Crystal record: ZrWSi (Ima2)

The starting structure is that of Ta2Si (I4/mcm), with Ta replaced by equal parts of Zr and W in one ordered arrangement.

We optimised the atoms and lattice with plane-wave PBEsol in VASP, keeping the symmetry. For comparison we relaxed it with the machine-learned potential MACE-MPA-0.

Computing times, on virtual CPUs of a shared server
Method | k-points | One run
PBEsol (VASP) | 9×9×9 | 3.2 min on 1 CPU
MACE-MPA-0 | n/a | under 1 s on 1 CPU
One run is the wall time to compute the 6-atom cell from scratch, at fixed geometry with those k-points, plus any analysis of its bands, orbitals and charges, which differs between methods.

The density of states is a broadened average over interpolated bands, and can be 20% or more from the value at the Fermi level itself.

Property | PBEsol | MACE-MPA-0
Formation energy (eV/atom) | −0.467 | −0.432
Volume per atom (Å³) | 16.33 | 16.49
Bulk modulus (GPa) | 200 | 190
Density of states at E_F (states/eV per atom) | 0.54 | n/a
Shear modulus (GPa) | 106 | 104
Highest phonon at Γ (cm⁻¹) | 426 | 267

It has no band gap in PBEsol, and the states at the Fermi level are mainly W d and Zr d.

At 0 K, PBEsol finds no imaginary vibration at the zone centre.

The crystal is orthorhombic (Ima2). Its primitive cell in JSON:
{"lattice_angstrom": [[-2.5529, 3.1209, 3.0746], [2.5529, -3.1209, 3.0746], [2.5529, 3.1209, -3.0746]], "species": ["Si", "Si", "Zr", "Zr", "W", "W"], "fractional": [[0.2401, 0.7401, 0.5], [0.2401, 0.2401, 0.0], [0.7482, 0.8447, 0.4036], [0.4411, 0.3447, 0.5964], [0.7373, 0.1653, 0.072], [0.0933, 0.6653, 0.928]]}